Relaxed structures: CuAsO4

Films of CuAsO4 were cut with (100) or (110) faces. Each has the bulk's composition, and bare surfaces. Indices refer to the conventional cell of the ordered crystal (I41md). The in-plane lattice was held at the bulk's, and all atoms relaxed.

CuAsO4 (I41md), relaxed in PBEsol (VASP):
{"group": "I4_1md", "cell": {"a": 6.321, "c": 5.776}, "sites": [["As", "4a", 0, 0, 0.2371], ["Cu", "4a", 0, 0, 0.7504], ["O", "8b", 0, 0.1882, 0.0002], ["O", "8b", 0, 0.1902, 0.4804]]}

The (100) surface of CuAsO4 (I41md), 9.5 Å film, relaxed in r2SCAN (VASP):
36
Lattice="6.3139 0 0 0 5.7436 0 0 0 21.7428" pbc="T T F"
O 0 1.432 6.455
O 0 4.463 6.558
O 2.015 2.829 7.525
O 4.299 2.829 7.525
As 0 0.094 7.615
O 1.993 0.141 7.62
O 4.321 0.141 7.62
Cu 3.157 4.309 7.614
Cu 0 2.896 7.66
As 3.157 1.498 7.892
O 0 1.436 8.83
O 0 4.41 8.959
O 3.157 1.559 9.685
O 3.157 4.291 9.665
Cu 0 1.422 10.871
O 1.228 2.96 10.871
As 3.157 2.988 10.871
O 5.086 2.96 10.871
As 0 4.372 10.871
O 1.181 5.74 10.871
Cu 3.157 5.704 10.871
O 5.133 5.74 10.871
O 3.157 1.559 12.058
O 3.157 4.291 12.078
O 0 4.41 12.784
O 0 1.436 12.913
As 3.157 1.498 13.85
As 0 0.094 14.128
O 1.993 0.141 14.123
O 4.321 0.141 14.123
Cu 0 2.896 14.083
Cu 3.157 4.309 14.128
O 2.015 2.829 14.218
O 4.299 2.829 14.218
O 0 4.463 15.185
O 0 1.432 15.288

The (100) surface of CuAsO4 (I41md), 9.5 Å film, relaxed in PBEsol (VASP):
36
Lattice="6.3205 0 0 0 5.7763 0 0 0 21.7428" pbc="T T F"
O 0 1.45 6.458
O 0 4.477 6.548
O 2.01 2.861 7.513
O 4.311 2.861 7.513
As 0 0.088 7.617
O 1.994 0.132 7.591
O 4.326 0.132 7.591
Cu 3.16 4.338 7.623
Cu 0 2.913 7.662
As 3.16 1.511 7.875
O 0 1.451 8.844
O 0 4.428 8.948
O 3.16 1.555 9.683
O 3.16 4.326 9.656
Cu 0 1.427 10.871
O 1.225 2.965 10.871
As 3.16 3.004 10.871
O 5.096 2.965 10.871
As 0 4.392 10.871
Cu 3.16 5.74 10.871
O 1.189 5.775 10.871
O 5.132 5.775 10.871
O 3.16 1.555 12.059
O 3.16 4.326 12.086
O 0 4.428 12.795
O 0 1.451 12.899
As 3.16 1.511 13.867
As 0 0.088 14.125
Cu 0 2.913 14.08
Cu 3.16 4.338 14.12
O 1.994 0.132 14.152
O 4.326 0.132 14.152
O 2.01 2.861 14.23
O 4.311 2.861 14.23
O 0 4.477 15.195
O 0 1.45 15.285
